Relaxed structures: TiCo2Ga

In TiCo2Ga, one Ti atom in 8 was replaced by Sc, Zr or Nb. All runs used one cell of 32 atoms, in which the atoms and the lattice relaxed.

Sc substituting for Ti in TiCo2Ga (Fm-3m), 1 in 8, spin-polarized, relaxed in PBEsol:
{"group": "Fm-3m", "cell": {"a": 11.536}, "sites": [["Co", "32f", 0.1248, 0.1248, 0.3752], ["Co", "32f", 0.1278, 0.1278, 0.1278], ["Ga", "8c", 0.25, 0.25, 0.25], ["Ga", "24e", 0, 0, 0.2502], ["Sc", "4a", 0, 0, 0], ["Ti", "4b", 0, 0, 0.5], ["Ti", "24d", 0, 0.25, 0.25]]}

Sc substituting for Ti in TiCo2Ga (Fm-3m), 1 in 8, spin-polarized, relaxed in r2SCAN:
{"group": "Fm-3m", "cell": {"a": 11.614}, "sites": [["Co", "32f", 0.1248, 0.1248, 0.3752], ["Co", "32f", 0.1278, 0.1278, 0.1278], ["Ga", "8c", 0.25, 0.25, 0.25], ["Ga", "24e", 0, 0, 0.2502], ["Sc", "4a", 0, 0, 0], ["Ti", "4b", 0, 0, 0.5], ["Ti", "24d", 0, 0.25, 0.25]]}

Zr substituting for Ti in TiCo2Ga (Fm-3m), 1 in 8, spin-polarized, relaxed in PBEsol:
{"group": "Fm-3m", "cell": {"a": 11.567}, "sites": [["Co", "32f", 0.1251, 0.1251, 0.3749], ["Co", "32f", 0.1279, 0.1279, 0.1279], ["Ga", "8c", 0.25, 0.25, 0.25], ["Ga", "24e", 0, 0, 0.2519], ["Ti", "4b", 0, 0, 0.5], ["Ti", "24d", 0, 0.25, 0.25], ["Zr", "4a", 0, 0, 0]]}

Zr substituting for Ti in TiCo2Ga (Fm-3m), 1 in 8, spin-polarized, relaxed in r2SCAN:
{"group": "Fm-3m", "cell": {"a": 11.647}, "sites": [["Co", "32f", 0.1251, 0.1251, 0.3749], ["Co", "32f", 0.1278, 0.1278, 0.1278], ["Ga", "8c", 0.25, 0.25, 0.25], ["Ga", "24e", 0, 0, 0.252], ["Ti", "4b", 0, 0, 0.5], ["Ti", "24d", 0, 0.25, 0.25], ["Zr", "4a", 0, 0, 0]]}

Nb substituting for Ti in TiCo2Ga (Fm-3m), 1 in 8, spin-polarized, relaxed in PBEsol:
{"group": "Fm-3m", "cell": {"a": 11.543}, "sites": [["Co", "32f", 0.1251, 0.1251, 0.3749], ["Co", "32f", 0.1256, 0.1256, 0.1256], ["Ga", "8c", 0.25, 0.25, 0.25], ["Ga", "24e", 0, 0, 0.2515], ["Nb", "4a", 0, 0, 0], ["Ti", "4b", 0, 0, 0.5], ["Ti", "24d", 0, 0.25, 0.25]]}

Nb substituting for Ti in TiCo2Ga (Fm-3m), 1 in 8, spin-polarized, relaxed in r2SCAN:
{"group": "Fm-3m", "cell": {"a": 11.621}, "sites": [["Co", "32f", 0.1251, 0.1251, 0.3749], ["Co", "32f", 0.1255, 0.1255, 0.1255], ["Ga", "8c", 0.25, 0.25, 0.25], ["Ga", "24e", 0, 0, 0.2516], ["Nb", "4a", 0, 0, 0], ["Ti", "4b", 0, 0, 0.5], ["Ti", "24d", 0, 0.25, 0.25]]}
